ZrWC (Pm)

ZrWC was built from ZrWSi (Ima2; itself made from Ta2Si by substitution) by replacing Si by C, then rearranging the Zr and W atoms into a pattern of space group Pm.

VASP relaxed the cell in PBEsol, with PBE PAW potentials (C, Zr_sv, W_sv), a 520 eV cutoff, Gaussian smearing of 0.1 eV. A copy was also relaxed with the machine-learned potential PET-MAD-S 1.6.

Computing times, on virtual CPUs of a shared server
Method | k-points | One run
PBEsol (VASP) | 6×6×6 | 6 min on 2 CPUs
r2SCAN+rVV10 (VASP) | 6×6×6 | 4 min on 8 CPUs
PET-MAD-S 1.6 | n/a | 1 s on 1 CPU
One run is the wall time to compute the 12-atom cell from scratch, at fixed geometry with those k-points, plus any analysis of its bands, orbitals and charges, which differs between methods.

A machine-learned potential finds that this structure, once disturbed, distorts and gains at least 165 meV per atom. The density of states is a broadened average over interpolated bands, and can be 20% or more from the value at the Fermi level itself. The formation energy's elemental references include diamond-cubic C.

The crystal is monoclinic, Pm (No. 6), with a = 5.502 Å, b = 5.139 Å, c = 5.545 Å, β = 90.4°. Its sites are C 2c (0.751, 0.253, 0.986), 2c (0.260, 0.252, 0.523); Zr 1b (0.421, 1/2, 0.169), 1a (0.934, 0, 0.678), 1b (0.927, 1/2, 0.323), 1a (0.582, 0, 0.322); W 1a (0.434, 0, 0.824), 1b (0.071, 1/2, 0.819), 1a (0.090, 0, 0.174), 1b (0.565, 1/2, 0.672).

Method | Formation energy (eV/atom) | Volume per atom (Å³) | Bulk modulus (GPa) | Density of states within 0.4 eV of E_F (states/eV per atom)
PBEsol | 0.000 | 13.06 | n/a | 0.46
PET-MAD-S 1.6 | 0.047 | 13.34 | 217 | n/a

It has no band gap in PBEsol, and the states at the Fermi level are mainly W d and Zr d.

At 0 K, PET-MAD-S 1.6 finds no imaginary vibration in a supercell of 24 atoms.